Relaxed structures: BeHg2Te3

In BeHg2Te3, every Hg atom was replaced by Zn or Cd. Each began in the structure of BeHg2Te3, and the atoms and the lattice relaxed within its symmetry.

BeHg2Te3 (Cmc21), relaxed in r2SCAN+D3(BJ)-ATM:
{"group": "Cmc2_1", "cell": {"a": 13.129, "b": 7.603, "c": 7.2}, "sites": [["Be", "4a", 0, 0.3456, 0.0068], ["Hg", "8b", 0.1586, 0.1702, 0.5006], ["Te", "4a", 0, 0.369, 0.6629], ["Te", "8b", 0.1504, 0.1864, 0.1094]]}

BeZn2Te3 (Cmc21), relaxed in r2SCAN+D3(BJ)-ATM:
{"group": "Cmc2_1", "cell": {"a": 12.536, "b": 7.242, "c": 6.887}, "sites": [["Be", "4a", 0, 0.3396, 0.0036], ["Te", "4a", 0, 0.3513, 0.6455], ["Te", "8b", 0.1578, 0.1764, 0.1192], ["Zn", "8b", 0.1635, 0.1691, 0.5011]]}

BeCd2Te3 (Cmc21), relaxed in r2SCAN+D3(BJ)-ATM:
{"group": "Cmc2_1", "cell": {"a": 13.156, "b": 7.611, "c": 7.173}, "sites": [["Be", "4a", 0, 0.3457, 0.0058], ["Cd", "8b", 0.1603, 0.1708, 0.5021], ["Te", "4a", 0, 0.3671, 0.6602], ["Te", "8b", 0.1503, 0.1856, 0.1097]]}

BeCd2Te3 (Cmc21), held on the lattice of BeHg2Te3, relaxed in r2SCAN+D3(BJ)-ATM:
{"group": "Cmc2_1", "cell": {"a": 13.128, "b": 7.603, "c": 7.2}, "sites": [["Be", "4a", 0, 0.3458, 0.006], ["Cd", "8b", 0.1602, 0.171, 0.5014], ["Te", "4a", 0, 0.3672, 0.6608], ["Te", "8b", 0.1504, 0.1854, 0.1101]]}
